Relaxed structures: Sb2SSeI2

The amount of Te in Sb2SSeI2 was varied, by putting it in place of one I atom (site 1 of 2) in cells of 24 and 12 atoms. In each cell the atoms and the lattice relaxed.

Te substituting for I (site 1 of 2) in Sb2SSeI2 (P21/m), 12.5% Te, spin-polarized, relaxed in PBE+D3(BJ) (VASP):
24
Lattice="0 -8.162 0 -0.1659 0 -8.5582 10.1344 -4.081 0.0197" pbc="T T T"
I 3.321 -7.12 -8.467
I 3.321 -3.083 -8.467
Sb 8.569 -11.291 -7.431
Sb 8.569 -7.073 -7.431
Se 0.359 -5.101 -7.064
Se 0.392 -1.02 -7.084
S 5.452 -7.126 -5.624
S 5.452 -3.077 -5.624
Sb 3.729 -9.182 -5.36
Sb 3.701 -5.101 -5.356
I 8.278 -5.101 -4.364
I 8.271 -9.182 -4.318
I 1.679 -7.155 -4.178
I 1.679 -3.048 -4.178
Sb 6.195 -7.132 -3.214
Sb 6.195 -3.071 -3.214
S 4.484 -9.182 -2.963
S 4.471 -5.101 -2.96
Se 9.581 -11.263 -1.392
Se 9.581 -7.102 -1.392
Sb 1.311 -5.101 -0.964
Sb 1.336 -1.02 -1.045
Te 6.92 -5.101 -0.269
I 6.778 -9.182 -0.104

Te substituting for I (site 1 of 2) in Sb2SSeI2 (P21/m), 25% Te, relaxed in PBE+D3(BJ) (VASP):
12
Lattice="0 -3.983 0 0.0868 0 8.5597 -10.2641 0 0.0779" pbc="T T T"
I -6.797 -2.987 0.247
Sb -1.548 -2.987 0.889
Se -9.788 -0.996 1.52
S -4.551 -2.987 3.015
Sb -6.289 -0.996 3.308
I -1.727 -0.996 4.117
I -8.388 -2.987 4.481
Sb -3.741 -2.987 5.424
S -5.506 -0.996 5.713
Se -0.468 -2.987 7.01
Sb -8.854 -0.996 7.592
Te -3.407 -0.996 8.509
